Computed properties of AgAuCuSbSe4 (I-4)

AgAuCuSbSe4 was modelled from Ag2CuSbSe4 (I-42m) by replacing 50% of the Ag by Au in an ordered pattern.

We optimised the atoms and lattice with plane-wave r2SCAN in our DFT code, keeping the symmetry. For comparison we relaxed it with the hybrid HSE06 (our DFT code), PBEsol (our DFT code) and the machine-learned potential PET-MAD-S 1.6.

Computing times, on virtual CPUs of a shared AMD EPYC server
Method | k-points | One run
r2SCAN (our DFT code) | 9×9×9 | 4.1 min on 1 CPU
PBEsol (our DFT code) | 9×9×9 | 2.4 min on 1 CPU
r2SCAN+D4 (our DFT code) | 9×9×9 | 2.4 min on 1 CPU
HSE06 (our DFT code) | 7×7×7 | 2 min on 12 CPUs
PET-MAD-S 1.6 | n/a | under 1 s on 1 CPU
One run is the wall time to compute the 8-atom cell from scratch, at fixed geometry with those k-points, plus any analysis of its bands, orbitals and charges, which differs between methods.

HSE06 tends to make a metal's bands too wide and its moments too large, so a GGA is often nearer to measurement. The density of states is a broadened average over interpolated bands, and can be 20% or more from the value at the Fermi level itself.

The crystal is tetragonal (I-4). Its primitive cell in extended XYZ format, in Å:
8
Lattice="-2.8811 2.8811 6.1704 2.8811 -2.8811 6.1704 2.8811 2.8811 -6.1704" pbc="T T T"
Cu 0 0 0
Se -1.503 1.546 7.631
Se 1.546 1.503 4.71
Se 4.384 1.335 1.46
Se 1.335 1.378 -1.46
Au 2.881 0 3.085
Ag 0 2.881 3.085
Sb 0 0 6.17

Property | r2SCAN | HSE06 | PBEsol | PET-MAD-S 1.6
Formation energy (eV/atom) | −0.102 | −0.142 | −0.037 | −0.084
Volume per atom (Å³) | 25.61 | 25.88 | 24.97 | 25.56
Bulk modulus (GPa) | n/a | n/a | 63 | n/a
Density of states within 0.4 eV of E_F (states/eV per atom) | 0.36 | 0.09 | 0.46 | n/a
Shear modulus (GPa) | n/a | n/a | 12 | n/a
Debye temperature from elasticity (K) | n/a | n/a | 156 | n/a

It has no band gap in r2SCAN. It has none in HSE06 either. Local-orbital vdW-DF2 in the program SIESTA disagrees on the volume per atom, giving 29.43 Å³.

At 0 K, r2SCAN finds a vibration that is very soft or unstable, though PBEsol finds no imaginary vibration at the zone centre.